Relaxed structures from a DFT study of Rh on Sn's site in SnO (P4/nmm)

They can include metastable forms and reference structures, such as a clean host or a free molecule. Learned potentials proposed many of the starting structures, and made any amorphous part.

A periodic cell (O24RhSn23, charge +1), relaxed in r2SCAN+rVV10:
48
Lattice="7.5891 -3.7946 4.7668 3.7946 7.5891 -4.7668 -3.7946 7.5891 4.7668" pbc="T T T"
Sn 2.856 6.664 -1.174
Sn 6.675 6.65 -1.169
Sn 2.85 10.393 -1.165
Sn 2.845 2.89 -1.107
O 2.886 0.968 0.037
O 8.523 2.798 0.032
O 4.747 2.881 0.041
O 0.927 2.976 0.029
O 6.679 4.734 -0.001
O 10.36 4.739 -0.001
O 2.873 4.799 0.018
O 4.772 6.65 -0.036
O 0.934 6.658 -0.015
O 2.855 8.517 0.018
O 0.958 10.409 0.006
O 4.748 10.396 -0.026
O 2.881 12.278 -0.005
O 0.957 14.123 0.041
O 8.531 6.666 0.061
Rh 0.934 0.961 0.478
Sn 4.768 8.531 1.144
Sn 4.734 0.967 1.195
Sn 8.539 4.732 1.172
Sn 0.953 4.783 1.175
Sn 4.772 4.782 1.155
Sn 0.952 8.534 1.157
Sn 0.977 12.304 1.177
Sn 2.839 2.836 3.567
Sn 6.627 2.859 3.626
Sn 6.643 6.629 3.632
Sn 2.805 6.651 3.637
Sn 2.839 10.418 3.647
Sn 6.618 -0.897 3.667
Sn -0.944 6.61 3.672
Sn 6.633 10.383 3.656
O 2.87 0.96 4.747
O 2.829 4.741 4.734
O 6.623 1.012 4.8
O 4.728 2.872 4.754
O 6.642 4.741 4.776
O 0.938 6.638 4.833
O 4.72 6.65 4.761
O 2.818 8.535 4.817
O 6.645 8.485 4.81
Sn 4.726 0.984 5.934
Sn 0.967 4.702 5.918
Sn 4.722 4.746 5.917
Sn 4.74 8.519 5.944

A periodic cell (O24RhSn23, charge +3), relaxed in r2SCAN+rVV10:
48
Lattice="7.5891 -3.7946 4.7668 3.7946 7.5891 -4.7668 -3.7946 7.5891 4.7668" pbc="T T T"
Sn 2.857 2.965 -1.283
Sn 2.961 10.236 -1.286
Sn 6.572 6.606 -1.164
Sn 2.934 6.694 -1.238
O 2.919 4.775 -0.185
O 1.038 10.383 -0.22
O 1.059 2.795 -0.131
O 0.977 6.648 -0.109
O 4.565 2.623 -0.049
O 6.534 4.61 -0.022
O 8.457 6.567 -0.049
O 2.885 8.518 -0.005
O 4.761 10.334 0.01
O 4.751 6.627 0.079
O 6.675 8.506 0.095
O 10.417 4.777 0.165
Sn 0.999 4.714 1.046
Sn 0.953 8.545 1.036
Sn 1.032 12.27 0.968
Sn 4.696 4.655 1.112
Sn 8.493 4.708 1.147
Sn 4.734 8.467 1.236
Sn 4.852 0.96 1.281
Rh 0.593 1.558 1.444
O 2.475 2.057 2.089
Sn 6.699 2.814 3.519
Sn -0.974 6.474 3.465
Sn 6.654 6.628 3.504
Sn 6.635 -1.052 3.597
Sn 2.801 6.706 3.567
Sn 2.852 10.364 3.604
Sn 6.782 10.52 3.703
Sn 2.823 2.764 3.881
O -0.817 4.574 4.443
O 6.672 0.885 4.673
O 4.725 2.831 4.676
O 2.756 4.724 4.653
O 6.66 4.738 4.661
O -2.67 6.528 4.693
O 4.735 6.63 4.655
O 6.703 8.489 4.701
O 0.734 6.813 4.778
O 2.879 8.527 4.81
O 4.767 10.431 4.754
Sn 0.876 4.754 5.838
Sn 4.796 4.785 5.829
Sn 4.813 0.838 5.86
Sn 4.822 8.525 5.856

A periodic cell (O24RhSn23, charge -1), relaxed in r2SCAN+rVV10:
48
Lattice="7.5891 -3.7946 4.7668 3.7946 7.5891 -4.7668 -3.7946 7.5891 4.7668" pbc="T T T"
Sn 2.857 6.654 -1.155
Sn 6.68 6.655 -1.169
Sn 2.856 10.424 -1.161
Sn 2.878 2.873 -1.116
O 4.8 2.903 0.044
O 0.972 2.982 -0.009
O 10.315 4.712 -0.041
O 2.885 4.79 0.038
O 6.692 4.778 0.005
O 0.964 6.649 0.021
O 4.776 6.66 -0.026
O 2.852 8.532 0.011
O 0.972 10.446 0.015
O 4.755 10.395 -0.013
O 0.942 14.088 -0.025
O 8.511 2.811 0.06
Rh 0.963 0.947 0.293
Sn 4.752 0.956 1.194
Sn 0.965 4.75 1.193
Sn 4.787 4.785 1.161
Sn 8.573 4.756 1.194
Sn 0.965 8.546 1.171
Sn 4.762 8.534 1.157
Sn 0.978 12.335 1.192
Sn 6.655 -0.94 3.637
Sn 2.833 2.815 3.558
Sn 6.666 2.853 3.615
Sn -0.932 6.645 3.648
Sn 2.82 6.635 3.614
Sn 6.647 6.642 3.641
Sn 2.864 10.444 3.644
Sn 6.616 10.389 3.648
O 4.742 2.853 4.713
O 2.83 4.706 4.712
O 4.755 -0.907 4.804
O 2.861 0.956 4.767
O 6.647 0.992 4.79
O -0.903 4.712 4.784
O 6.659 4.755 4.787
O 0.98 6.619 4.824
O 4.715 6.624 4.756
O 2.828 8.531 4.768
O 6.619 8.489 4.834
O -0.792 8.569 4.756
Sn 4.754 0.982 5.922
Sn 0.974 4.71 5.921
Sn 4.719 4.723 5.9
Sn 4.721 8.51 5.945

A periodic cell (O24RhSn23, atomic moments summing to 0.9 μB), relaxed in r2SCAN+rVV10:
48
Lattice="7.5891 -3.7946 4.7668 3.7946 7.5891 -4.7668 -3.7946 7.5891 4.7668" pbc="T T T"
Sn 2.858 6.667 -1.159
Sn 6.664 6.652 -1.159
Sn 2.852 10.396 -1.158
Sn 2.857 2.902 -1.126
O 2.891 0.969 -0.001
O 8.532 2.808 0.039
O 4.75 2.879 0.035
O 0.937 2.971 0.017
O 6.672 4.747 0.005
O 10.37 4.737 -0.02
O 2.864 4.797 0.022
O 0.944 6.653 -0.004
O 4.772 6.654 -0.016
O 8.535 6.668 0.048
O 2.852 8.523 0.033
O 0.963 10.418 0.012
O 4.751 10.399 -0.013
O 2.874 12.28 0.006
O 0.957 14.12 0.035
Rh 0.942 0.958 0.455
Sn 4.728 0.962 1.192
Sn 8.544 4.741 1.18
Sn 0.95 4.775 1.187
Sn 4.766 4.777 1.159
Sn 0.945 8.534 1.172
Sn 4.764 8.535 1.161
Sn 0.972 12.306 1.194
Sn 6.619 -0.89 3.645
Sn 2.831 2.828 3.572
Sn 6.638 2.859 3.621
Sn -0.94 6.597 3.646
Sn 6.644 6.632 3.637
Sn 2.814 6.653 3.632
Sn 6.627 10.371 3.649
Sn 2.846 10.425 3.651
O 4.725 2.865 4.741
O 2.824 4.733 4.727
O 2.86 0.958 4.761
O 6.622 1.003 4.799
O 6.636 4.744 4.781
O 0.939 6.634 4.818
O 4.722 6.644 4.766
O 2.818 8.537 4.814
O 6.641 8.49 4.821
Sn 4.728 0.984 5.934
Sn 0.966 4.709 5.92
Sn 4.717 4.738 5.908
Sn 4.733 8.518 5.947

A periodic cell (O24RhSn23, charge +2, atomic moments summing to 0.9 μB), relaxed in r2SCAN+rVV10:
48
Lattice="7.5891 -3.7946 4.7668 3.7946 7.5891 -4.7668 -3.7946 7.5891 4.7668" pbc="T T T"
Sn 2.838 2.92 -1.292
Sn 2.979 6.711 -1.251
Sn 6.576 6.598 -1.153
Sn 2.998 10.228 -1.239
O 2.928 4.76 -0.238
O 1.011 6.636 -0.191
O 1.064 10.366 -0.247
O 1.013 2.859 -0.144
O 4.574 2.611 -0.045
O 6.537 4.605 -0.014
O 8.476 6.575 -0.035
O 2.916 8.494 0.023
O 10.415 4.775 0.144
O 4.757 6.604 0.096
O 6.659 8.498 0.111
O 4.755 10.346 0.099
Sn 1.01 4.744 1.008
Sn 0.957 8.511 1.036
Sn 1.037 12.275 0.969
Sn 4.678 4.631 1.109
Sn 8.497 4.689 1.152
Sn 4.847 0.96 1.289
Sn 4.738 8.434 1.283
Rh 0.553 1.554 1.446
O 2.409 2.143 2.116
Sn 6.689 2.815 3.488
Sn -0.98 6.501 3.452
Sn 6.665 6.611 3.485
Sn 6.622 -1.034 3.594
Sn 2.808 6.714 3.577
Sn 2.865 10.346 3.607
Sn 6.782 10.513 3.686
Sn 2.787 2.76 3.925
O -0.806 4.596 4.429
O 2.725 4.733 4.645
O 6.639 4.707 4.643
O 6.655 0.914 4.667
O 4.694 2.821 4.662
O -2.673 6.548 4.686
O 4.75 6.634 4.664
O 6.721 8.488 4.678
O 0.735 6.827 4.76
O 4.795 10.41 4.755
O 2.891 8.514 4.857
Sn 4.793 4.78 5.821
Sn 4.817 0.853 5.868
Sn 0.866 4.793 5.853
Sn 4.85 8.517 5.854

A periodic cell (O50RhSn49, charge -1), relaxed in r2SCAN+rVV10:
100
Lattice="0 -11.3837 4.7668 -7.5891 3.7946 9.5336 -11.3837 3.7946 -4.7668" pbc="T T T"
Sn -12.323 2.84 -1.188
Sn -8.544 2.835 -1.192
Sn -12.336 -0.966 -1.141
Sn -8.528 -0.964 -1.143
O -10.438 -4.614 -0.027
O -4.749 -2.85 0.006
O -12.365 -2.82 0.045
O -8.507 -2.82 0.041
O -10.432 -0.962 -0.001
O -6.618 -0.933 0.009
O -12.333 0.942 -0.009
O -8.534 0.944 -0.005
O -4.725 0.955 0.014
O -14.227 2.837 -0.021
O -10.433 2.838 -0.02
O -2.866 -0.98 0.056
Rh -10.438 -6.651 0.258
Sn -10.435 0.94 1.134
Sn -14.237 0.95 1.134
Sn -14.229 4.733 1.129
Sn -6.656 -6.662 1.188
Sn -10.437 -2.857 1.182
Sn -2.867 -2.871 1.176
Sn -6.63 -2.834 1.175
Sn -6.635 0.957 1.152
Sn -2.834 0.951 1.194
Sn -4.728 -8.54 3.622
Sn -0.967 -8.522 3.632
Sn -12.327 -4.761 3.576
Sn -8.55 -4.757 3.574
Sn -4.761 -4.743 3.605
Sn -12.338 -0.958 3.602
Sn -8.548 -0.957 3.597
Sn -4.751 -0.952 3.61
Sn -16.132 2.846 3.626
Sn -12.325 2.83 3.608
Sn -8.546 2.829 3.604
O -1.088 -10.433 4.737
O -12.328 -6.65 4.748
O -8.541 -6.652 4.74
O -14.227 -4.758 4.745
O -10.436 -4.756 4.748
O -12.336 -2.858 4.746
O -8.551 -2.853 4.745
O -6.652 2.831 4.744
O -18.03 6.491 4.742
O -6.642 -8.54 4.755
O -2.871 -8.503 4.808
O -4.764 -6.63 4.769
O -6.661 -4.745 4.759
O -2.87 -4.735 4.762
O -4.764 -2.845 4.766
O -10.442 -0.961 4.753
O -6.656 -0.956 4.758
O -14.234 -0.949 4.758
O -12.33 0.935 4.761
O -8.55 0.936 4.76
O -4.751 0.94 4.764
O -16.129 0.95 4.775
O -14.213 2.824 4.755
O -10.433 2.825 4.766
O -16.102 4.696 4.809
O -12.317 4.713 4.766
Sn -10.434 -6.653 5.895
Sn -6.655 -6.641 5.908
Sn -2.868 -6.623 5.936
Sn -14.235 -2.858 5.897
Sn -10.443 -2.857 5.902
Sn -6.663 -2.851 5.911
Sn -14.226 0.94 5.919
Sn -10.44 0.93 5.918
Sn -6.652 0.942 5.91
Sn -14.213 4.707 5.941
Sn -18.03 4.733 5.953
Sn -4.745 -8.549 8.372
Sn -16.119 -4.777 8.401
Sn -12.352 -4.761 8.394
Sn -8.554 -4.736 8.374
Sn -4.749 -4.735 8.373
Sn -12.364 -0.959 8.406
Sn -16.113 -0.943 8.411
Sn -8.558 -0.949 8.401
Sn -12.31 2.847 8.402
Sn -8.559 2.825 8.411
O -8.552 -6.645 9.501
O -4.745 -6.641 9.504
O -10.448 -4.748 9.534
O -6.652 -4.734 9.511
O -15.992 -2.866 9.501
O -12.36 -2.868 9.539
O -8.556 -2.848 9.545
O -10.469 -0.975 9.542
O -6.65 -0.956 9.533
O -14.208 -4.801 9.569
O -14.215 -0.932 9.589
O -8.578 0.904 9.575
Sn -10.429 -6.657 10.686
Sn -6.646 -6.644 10.671
Sn -10.46 -2.86 10.696
Sn -6.65 -2.848 10.693

A periodic cell (O50RhSn49, atomic moments summing to 0.9 μB), relaxed in r2SCAN+rVV10:
100
Lattice="0 -11.3837 4.7668 -7.5891 3.7946 9.5336 -11.3837 3.7946 -4.7668" pbc="T T T"
Sn -12.324 2.854 -1.183
Sn -8.538 2.85 -1.185
Sn -12.333 -0.947 -1.15
Sn -8.527 -0.944 -1.148
O -10.43 -4.629 -0.002
O -12.353 -2.813 0.029
O -8.505 -2.815 0.028
O -4.745 -2.849 -0.004
O -2.857 -0.964 0.033
O -10.43 -0.949 -0.005
O -6.62 -0.929 0.012
O -12.331 0.955 -0.015
O -8.533 0.958 -0.01
O -4.728 0.964 0.008
O -14.227 2.849 -0.021
O -10.431 2.848 -0.021
Rh -10.434 -6.644 0.394
Sn -14.231 0.96 1.138
Sn -10.434 0.954 1.138
Sn -14.224 4.74 1.14
Sn -6.65 -6.652 1.168
Sn -2.867 -2.869 1.172
Sn -10.43 -2.838 1.183
Sn -6.624 -2.828 1.171
Sn -6.639 0.966 1.152
Sn -2.84 0.957 1.168
Sn -4.736 -8.532 3.616
Sn -0.963 -8.487 3.625
Sn -12.322 -4.76 3.586
Sn -8.542 -4.756 3.583
Sn -4.751 -4.738 3.604
Sn -12.332 -0.956 3.601
Sn -8.539 -0.95 3.598
Sn -4.745 -0.943 3.604
Sn -16.121 2.834 3.626
Sn -12.324 2.838 3.613
Sn -8.541 2.841 3.606
O -1.009 -10.434 4.738
O -14.224 -4.755 4.748
O -12.331 -2.859 4.746
O -8.538 -2.853 4.742
O -6.639 -8.533 4.754
O -2.852 -8.515 4.784
O -12.325 -6.646 4.758
O -8.534 -6.644 4.753
O -4.749 -6.633 4.761
O -10.429 -4.754 4.75
O -6.646 -4.745 4.756
O -2.866 -4.728 4.763
O -4.753 -2.837 4.753
O -14.226 -0.952 4.762
O -10.433 -0.957 4.754
O -6.644 -0.946 4.757
O -16.118 0.948 4.779
O -12.323 0.938 4.759
O -8.543 0.945 4.759
O -4.745 0.945 4.763
O -14.209 2.83 4.771
O -10.431 2.839 4.771
O -6.641 2.837 4.752
O -16.103 4.702 4.796
O -12.321 4.731 4.772
O -18.027 6.519 4.766
Sn -10.429 -6.646 5.909
Sn -6.646 -6.638 5.91
Sn -2.863 -6.618 5.929
Sn -14.227 -2.858 5.902
Sn -10.434 -2.856 5.901
Sn -6.649 -2.846 5.906
Sn -14.215 0.938 5.923
Sn -10.434 0.937 5.915
Sn -6.643 0.947 5.913
Sn -14.21 4.718 5.937
Sn -18.023 4.729 5.952
Sn -4.741 -8.546 8.368
Sn -16.109 -4.802 8.391
Sn -12.335 -4.757 8.39
Sn -8.537 -4.742 8.381
Sn -4.742 -4.737 8.376
Sn -12.343 -0.961 8.392
Sn -8.548 -0.964 8.396
Sn -16.101 -0.902 8.392
Sn -8.564 2.792 8.4
Sn -12.323 2.852 8.392
O -8.538 -6.643 9.524
O -4.738 -6.646 9.51
O -10.435 -4.747 9.536
O -6.637 -4.738 9.529
O -16.065 -2.853 9.5
O -12.35 -2.864 9.546
O -8.545 -2.853 9.548
O -10.458 -0.972 9.547
O -6.643 -0.957 9.536
O -14.222 -4.773 9.553
O -14.22 -0.939 9.563
O -8.57 0.909 9.566
Sn -10.424 -6.648 10.692
Sn -6.633 -6.646 10.679
Sn -10.447 -2.86 10.699
Sn -6.639 -2.847 10.695

A periodic cell (O24RhSn23, charge -1), relaxed in r2SCAN+rVV10:
48
Lattice="7.5891 -3.7946 4.7668 3.7946 7.5891 -4.7668 -3.7946 7.5891 4.7668" pbc="T T T"
Sn 2.717 6.723 -1.176
Sn 6.452 6.944 -1.154
Sn 2.788 2.728 -1.117
Sn 2.79 10.431 -1.116
O 6.507 5.013 -0.259
O 0.881 14.013 -0.26
O 4.756 2.864 -0.1
O 2.834 4.816 -0.111
O 10.185 4.729 -0.025
O 4.59 6.775 -0.025
O 2.673 8.601 0.043
O 0.807 10.543 -0.02
O 8.239 2.932 0.06
O 0.895 6.638 0.079
O 2.859 12.315 0.062
O 4.641 10.389 0.158
O 6.54 8.516 0.385
O 1.423 2.657 0.486
Sn 4.698 4.778 1.005
Sn 8.379 4.834 1.038
Sn 4.821 0.864 1.066
Sn 0.812 8.559 1.148
Sn 0.854 12.435 1.108
Sn 1.072 4.627 1.229
Sn 4.555 8.523 1.327
Rh 2.233 1.217 1.774
Sn -1.02 6.519 3.519
Sn 2.838 6.534 3.518
Sn 2.779 10.46 3.477
Sn 6.662 -1.091 3.631
Sn 6.687 2.707 3.591
Sn 6.509 6.691 3.638
Sn 6.568 10.488 3.651
Sn 2.68 2.606 3.799
O 4.669 -0.775 4.496
O -0.736 8.321 4.523
O 2.829 8.503 4.473
O 4.761 2.598 4.649
O 2.868 4.473 4.685
O 6.568 4.718 4.682
O 1.083 6.481 4.716
O 6.859 0.737 4.798
O 4.604 6.53 4.826
O 6.391 8.597 4.826
Sn 4.829 0.85 5.936
Sn 4.72 4.615 5.859
Sn 0.92 4.742 5.937
Sn 4.537 8.559 5.891

A periodic cell (O50RhSn49, charge -1), relaxed in r2SCAN+rVV10:
100
Lattice="0 -11.3837 4.7668 -7.5891 3.7946 9.5336 -11.3837 3.7946 -4.7668" pbc="T T T"
Sn -8.524 -0.932 -1.221
Sn -12.37 2.829 -1.19
Sn -12.23 -1.005 -1.132
Sn -8.677 3.134 -1.146
O -8.54 1.141 -0.219
O -8.521 -2.812 -0.063
O -4.759 1.039 -0.052
O -4.811 -2.87 -0.006
O -10.332 -0.901 0.009
O -6.668 -0.89 0.001
O -12.286 0.944 -0.003
O -14.283 2.748 -0.036
O -10.49 2.902 -0.004
O -12.138 -2.888 0.116
O -2.962 -0.985 0.07
O -10.159 -4.875 0.414
Sn -6.683 1.076 1
Sn -6.615 -6.641 1.124
Sn -6.677 -2.873 1.107
Sn -14.211 0.878 1.127
Sn -10.374 0.982 1.09
Sn -10.285 -2.871 1.244
Sn -2.884 -2.864 1.17
Sn -2.854 0.934 1.159
Sn -14.287 4.684 1.153
Rh -9.215 -6.306 1.749
Sn -4.648 -8.484 3.536
Sn -12.342 -4.798 3.637
Sn -4.731 -4.807 3.552
Sn -12.313 -0.959 3.609
Sn -8.527 -0.977 3.562
Sn -4.779 -1.022 3.603
Sn -16.119 2.826 3.642
Sn -12.31 2.784 3.636
Sn -8.533 2.852 3.616
Sn -8.726 -4.921 3.802
Sn -0.723 -8.711 3.867
O -17.963 6.414 4.545
O -6.677 -8.381 4.567
O -6.726 -4.864 4.643
O -2.75 -4.799 4.724
O -8.601 -3.002 4.684
O -10.364 -0.976 4.74
O -14.237 -0.934 4.725
O -8.502 0.937 4.708
O -4.767 0.887 4.728
O -6.621 2.831 4.734
O -1.058 -10.538 4.837
O -2.749 -8.487 4.761
O -12.415 -6.694 4.775
O -4.671 -6.629 4.765
O -14.241 -4.762 4.789
O -4.778 -2.97 4.772
O -12.334 -2.823 4.779
O -6.685 -1.051 4.786
O -16.152 0.949 4.801
O -12.283 0.89 4.811
O -14.189 2.776 4.769
O -10.411 2.814 4.799
O -16.025 4.671 4.794
O -12.296 4.672 4.761
O -10.558 -4.79 4.957
O -8.621 -6.644 5.122
Sn -6.575 -6.663 5.931
Sn -2.764 -6.652 5.919
Sn -6.679 -2.95 5.873
Sn -14.246 -2.843 5.908
Sn -10.468 -2.825 5.949
Sn -14.219 0.913 5.934
Sn -10.377 0.923 5.932
Sn -6.648 0.923 5.903
Sn -14.178 4.715 5.919
Sn -17.992 4.815 5.887
Sn -10.596 -6.693 6.083
Sn -16.109 -4.832 8.314
Sn -12.341 -0.941 8.326
Sn -4.733 -8.556 8.353
Sn -12.334 -4.773 8.377
Sn -8.535 -4.762 8.408
Sn -4.762 -4.732 8.383
Sn -16.168 -1.042 8.407
Sn -8.532 -0.898 8.4
Sn -12.338 2.848 8.397
Sn -8.488 2.878 8.44
O -15.965 -2.992 9.292
O -12.283 -2.833 9.418
O -4.737 -6.639 9.495
O -10.443 -4.767 9.537
O -8.548 -2.841 9.513
O -14.247 -0.957 9.459
O -10.449 -0.928 9.504
O -6.646 -0.907 9.546
O -8.532 -6.65 9.579
O -14.14 -4.814 9.564
O -6.651 -4.755 9.568
O -8.589 0.96 9.61
Sn -10.453 -2.838 10.642
Sn -10.429 -6.659 10.719
Sn -6.616 -6.673 10.698
Sn -6.658 -2.832 10.714

A periodic cell (O24RhSn23, atomic moments summing to 1 μB), relaxed in r2SCAN+rVV10:
48
Lattice="7.5891 -3.7946 4.7668 3.7946 7.5891 -4.7668 -3.7946 7.5891 4.7668" pbc="T T T"
Sn 2.861 2.739 -1.075
Sn 2.766 6.661 -1.12
Sn 6.468 6.862 -1.149
Sn 2.729 10.432 -1.106
O 6.549 4.948 -0.221
O 4.846 2.861 0.008
O 2.873 4.708 -0.008
O 4.633 6.711 0.046
O 2.723 8.568 0.04
O 4.654 10.399 -0.001
O 8.37 2.905 0.056
O 10.221 4.788 0.126
O 0.961 6.563 0.114
O 0.855 10.486 0.093
O 2.819 12.306 0.099
O 6.527 8.565 0.217
O 1.164 2.604 0.291
Sn 4.939 0.859 1.105
Sn 4.761 4.742 1.092
Sn 8.379 4.848 1.083
Sn 1.045 4.592 1.222
Sn 0.861 8.508 1.189
Sn 4.605 8.557 1.269
Sn 0.93 12.413 1.257
Rh 1.779 0.902 1.625
Sn 2.888 6.528 3.533
Sn 2.849 10.445 3.533
Sn 2.692 2.623 3.6
Sn 6.744 2.712 3.572
Sn 6.833 -1.112 3.732
Sn -0.972 6.594 3.689
Sn 6.62 6.69 3.666
Sn 6.728 10.576 3.83
O 4.625 -0.793 4.536
O 4.763 2.628 4.532
O 2.889 4.479 4.624
O 2.884 8.471 4.567
O 6.648 4.667 4.679
O 1.089 6.461 4.735
O -0.596 8.44 4.682
O 6.824 0.769 4.817
O 4.707 6.542 4.796
O 6.594 8.627 4.888
O -2.765 6.778 4.996
Sn 4.753 4.581 5.8
Sn 4.791 0.904 5.866
Sn 0.992 4.671 5.899
Sn 4.67 8.542 5.912

A periodic cell (O24RhSn23, charge +1), relaxed in HSE06:
48
Lattice="7.5891 -3.7946 4.7668 3.7946 7.5891 -4.7668 -3.7946 7.5891 4.7668" pbc="T T T"
Sn 2.84 10.419 -1.153
Sn 2.85 2.882 -1.094
Sn 2.845 6.639 -1.15
Sn 6.695 6.648 -1.141
O 2.948 0.977 0.005
O 8.505 2.785 0.05
O 0.941 2.997 0.012
O 6.695 4.74 0.001
O 10.296 4.725 0.005
O 2.885 4.797 0.04
O 0.928 6.648 -0.004
O 4.779 6.651 -0.042
O 2.853 8.515 -0.008
O 0.955 10.423 0.009
O 4.739 10.396 -0.029
O 2.887 12.285 0.006
O 0.959 14.102 0.024
O 4.763 2.894 0.052
O 8.528 6.674 0.081
Rh 0.937 0.961 0.32
Sn 4.781 4.783 1.138
Sn 0.956 8.537 1.129
Sn 4.761 8.532 1.116
Sn 4.727 0.965 1.184
Sn 8.541 4.734 1.18
Sn 0.95 4.769 1.174
Sn 0.974 12.317 1.175
Sn 2.845 2.844 3.591
Sn 6.626 2.845 3.648
Sn 6.638 6.646 3.65
Sn 6.625 -0.931 3.684
Sn -0.948 6.629 3.676
Sn 2.797 6.642 3.659
Sn 2.843 10.421 3.675
Sn 6.63 10.405 3.674
O 2.871 0.968 4.748
O 2.825 4.736 4.749
O 6.615 1 4.809
O 4.732 2.873 4.759
O 6.652 4.748 4.762
O 0.936 6.625 4.845
O 4.713 6.651 4.759
O 2.806 8.526 4.808
O 6.637 8.49 4.827
Sn 4.731 0.984 5.926
Sn 0.959 4.703 5.914
Sn 4.735 4.748 5.91
Sn 4.729 8.515 5.932

A periodic cell (O24RhSn23, net moment 1 μB), relaxed in HSE06:
48
Lattice="7.5891 -3.7946 4.7668 3.7946 7.5891 -4.7668 -3.7946 7.5891 4.7668" pbc="T T T"
Sn 2.863 2.916 -1.124
Sn 6.658 6.644 -1.134
Sn 2.855 6.665 -1.132
Sn 2.851 10.402 -1.133
O 8.541 2.817 0.035
O 4.745 2.875 0.02
O 0.94 2.96 0.014
O 6.67 4.748 0.015
O 10.404 4.737 -0.031
O 2.863 4.795 0.02
O 0.946 6.652 0
O 4.771 6.652 0.003
O 8.54 6.661 0.035
O 2.852 8.525 0.042
O 0.961 10.422 0.015
O 4.752 10.402 0.005
O 2.873 12.283 0.01
O 0.958 14.13 0.035
Rh 0.946 0.959 0.396
Sn 4.728 0.963 1.164
Sn 8.551 4.743 1.167
Sn 0.947 4.769 1.169
Sn 4.761 4.766 1.152
Sn 0.942 8.537 1.162
Sn 4.762 8.534 1.16
Sn 0.967 12.315 1.181
Sn 6.616 -0.883 3.644
Sn 2.832 2.828 3.607
Sn 6.634 2.864 3.635
Sn -0.935 6.583 3.648
Sn 2.825 6.651 3.648
Sn 6.637 6.631 3.655
Sn 2.851 10.43 3.659
Sn 6.624 10.362 3.654
O 2.824 4.731 4.736
O -0.93 8.559 4.743
O 2.861 0.951 4.776
O 6.621 0.996 4.788
O 4.72 2.862 4.752
O 6.629 4.746 4.788
O 0.936 6.637 4.803
O 4.721 6.64 4.778
O 2.823 8.541 4.809
O 6.637 8.495 4.816
Sn 4.736 0.975 5.921
Sn 0.965 4.72 5.91
Sn 4.716 4.739 5.902
Sn 4.732 8.523 5.933

A periodic cell (O24RhSn23, charge -1), relaxed in HSE06:
48
Lattice="7.5891 -3.7946 4.7668 3.7946 7.5891 -4.7668 -3.7946 7.5891 4.7668" pbc="T T T"
Sn 2.874 2.866 -1.109
Sn 2.857 6.64 -1.139
Sn 6.69 6.653 -1.144
Sn 2.85 10.432 -1.145
O 4.798 2.903 0.043
O 0.973 2.985 -0.016
O 10.31 4.716 -0.024
O 2.891 4.786 0.04
O 6.693 4.774 0.002
O 0.964 6.645 0.016
O 4.78 6.66 -0.026
O 2.851 8.53 0.001
O 0.969 10.449 0.014
O 4.754 10.397 -0.02
O 0.951 14.086 -0.02
O 8.51 2.806 0.061
Rh 0.967 0.949 0.229
Sn 4.789 4.779 1.147
Sn 0.962 8.544 1.149
Sn 4.761 8.537 1.137
Sn 4.753 0.957 1.182
Sn 0.964 4.747 1.17
Sn 8.566 4.754 1.183
Sn 0.974 12.337 1.179
Sn 2.842 2.823 3.583
Sn 6.662 2.848 3.632
Sn 2.818 6.636 3.636
Sn 6.657 -0.95 3.65
Sn -0.935 6.646 3.656
Sn 6.643 6.651 3.657
Sn 2.862 10.437 3.66
Sn 6.627 10.405 3.664
O 4.744 2.857 4.725
O 2.833 4.708 4.722
O 4.758 -0.906 4.813
O 2.863 0.961 4.768
O 6.641 0.986 4.788
O -0.903 4.713 4.785
O 6.656 4.758 4.779
O 0.974 6.615 4.825
O 4.713 6.625 4.761
O 2.824 8.527 4.773
O 6.613 8.498 4.837
O -0.787 8.565 4.752
Sn 4.757 0.98 5.911
Sn 0.971 4.713 5.907
Sn 4.724 4.728 5.894
Sn 4.717 8.512 5.934

A periodic cell (O24RhSn23, charge +3), relaxed in HSE06:
48
Lattice="7.5891 -3.7946 4.7668 3.7946 7.5891 -4.7668 -3.7946 7.5891 4.7668" pbc="T T T"
Sn 2.858 2.982 -1.261
Sn 2.962 10.231 -1.255
Sn 6.593 6.586 -1.152
Sn 2.924 6.68 -1.224
O 2.913 4.781 -0.173
O 1.048 10.385 -0.223
O 4.569 2.633 -0.056
O 1.044 2.812 -0.102
O 0.966 6.644 -0.118
O 8.577 2.853 0.004
O 6.551 4.616 -0.014
O 8.467 6.562 -0.042
O 2.879 8.506 -0.015
O 4.749 10.313 0.032
O 4.759 6.624 0.056
O 6.683 8.494 0.103
O 10.443 4.778 0.181
Sn 0.982 4.736 1.037
Sn 0.945 8.542 1.018
Sn 1.029 12.256 0.964
Sn 4.705 4.666 1.103
Sn 8.516 4.711 1.147
Sn 4.859 0.959 1.241
Sn 4.729 8.443 1.221
Rh 0.596 1.589 1.441
O 2.446 2.136 2.116
Sn 6.689 2.818 3.524
Sn -0.973 6.459 3.459
Sn 6.65 6.629 3.51
Sn 6.642 -1.053 3.607
Sn 2.809 6.701 3.567
Sn 2.879 10.38 3.61
Sn 6.789 10.522 3.708
Sn 2.809 2.755 3.925
O -0.806 4.563 4.434
O 2.727 4.714 4.646
O 6.653 0.892 4.66
O 4.713 2.831 4.674
O 6.657 4.742 4.659
O -2.67 6.483 4.674
O 4.729 6.62 4.651
O 6.703 8.479 4.705
O 0.724 6.806 4.758
O 2.888 8.536 4.79
Sn 4.82 0.835 5.848
Sn 0.871 4.762 5.828
Sn 4.795 4.784 5.814
Sn 4.817 8.521 5.839
